Relaxed structures: Ga4Sb3As

In Ga4Sb3As, every Ga atom was replaced by Al or In. Each began in the structure of Ga4Sb3As, and the atoms and the lattice relaxed within its symmetry.

In4Sb3As (P3m1), held on the lattice of Ga4Sb3As, relaxed in PBE (VASP):
{"group": "P3m1", "cell": {"a": 4.303, "c": 14.176}, "sites": [["As", "1a", 0, 0, 0.5593], ["In", "1a", 0, 0, 0.2532], ["In", "1a", 0, 0, 0.738], ["In", "1c", "2/3", "1/3", 0.5122], ["In", "1c", "2/3", "1/3", 0.9958], ["Sb", "1a", 0, 0, 0.0644], ["Sb", "1c", "2/3", "1/3", 0.3219], ["Sb", "1c", "2/3", "1/3", 0.8072]]}
